Trigonal LiPbFeF6 from first principles

The starting structure is that of LiPdAlF6 (P-31c), with Al replaced by Fe, and Pd replaced by Pb.

Method
VASP relaxed the atoms and the lattice in PBE+U, with PBE PAW potentials (Li_sv, F, Fe_pv, Pb_d), a 520 eV cutoff, Gaussian smearing of 0.05 eV, U = 5.3 eV on Fe d and 5×5×2 k-points along the computed cell's own vectors. r2SCAN was run once at that geometry, with no U, from the same starting spins. The spins are collinear and spin–orbit coupling is left out, so no moment has an orbital part. An atom's moment is the part within a sphere round it, so the atoms' moments needn't add up to the cell's. In a test, such moments on V to Ni lay typically 0.2 to 0.4 μB from measured ordered moments. In a test, a search of spin orders like the one below ended with antiparallel spins for three in four known antiferromagnets, and with parallel ones for seven in eight ferromagnets.

Computing times, on virtual CPUs of a shared server
Method | k-points | Work | Runs | Total CPU time
PBE+U (VASP) | 5×5×2 | 1 cell of 18 atoms, relaxed | 4 | 36 min
r2SCAN (VASP) | 5×5×2 | 1 cell of 18 atoms, fixed geometry | 1 | 36 min
A total includes any relaxation, mostly from another method's geometry, and further runs for band edges, spin states, other properties or references, whose cells and meshes can differ.

The PBE+U formation energy is against the pure elements, each relaxed by the same method but with no U on Fe. It includes the fitted corrections of Wang et al. (2021) that the Materials Project uses: −0.462 eV for each F and −2.256 eV for each Fe. In a test on known compounds, such values lay typically 0.05 eV per atom from measured enthalpies, and over 0.18 in one case of ten. It doesn't show whether the crystal is stable against other compounds.

Structure
The crystal is trigonal (P-31c). Its 18-atom cell in fractional coordinates:
a, b, c = 5.307, 5.307, 10.607 Å; α, β, γ = 90°, 90°, 120°
Li 0.3333 0.6667 0.25
Li 0.6667 0.3333 0.75
F 0.3766 0.3625 0.146
F 0.6234 0.9858 0.646
F 0.0142 0.6375 0.646
F 0.3625 0.3766 0.646
F 0.6375 0.6234 0.354
F 0.6375 0.0142 0.146
F 0.9858 0.6234 0.146
F 0.9858 0.3625 0.354
F 0.3625 0.9858 0.854
F 0.3766 0.0142 0.354
F 0.6234 0.6375 0.854
F 0.0142 0.3766 0.854
Fe 0.6667 0.3333 0.25
Fe 0.3333 0.6667 0.75
Pb 0 0 0
Pb 0 0 0.5

Spin moments in μB, in the same order of atoms:
PBE+U: 0.00 0.00 0.08 −0.08 −0.08 −0.08 0.08 0.08 0.08 0.08 −0.08 0.08 −0.08 −0.08 4.42 −4.42 0.00 0.00
r2SCAN: 0.00 0.00 0.10 −0.10 −0.10 −0.10 0.10 0.10 0.10 0.10 −0.10 0.10 −0.10 −0.10 4.28 −4.28 0.00 0.00

Results
Net spin moment of the 18-atom cell: PBE+U gives 0.00 μB, r2SCAN gives 0.00 μB
Formation energy: PBE+U gives −2.826 eV/atom
Volume: PBE+U gives 14.37 Å³ per atom

In PBE+U the state given has antiparallel spins that cancel, and a gap at the computed k-points. Its spins started with sizes of 5 μB on Fe. The crystal was first relaxed from a start with parallel spins, and one other pattern of signs was then tried at that geometry. That lay 1 meV per atom of Fe below the first state, so it was relaxed in its turn and is the one given. The first had parallel spins, with a net moment of 10.00 μB for this cell. So small a difference leaves the true order open. The relaxation kept the symmetry of the atoms and their starting spins. Any distortions of under 0.02 Å were then averaged out.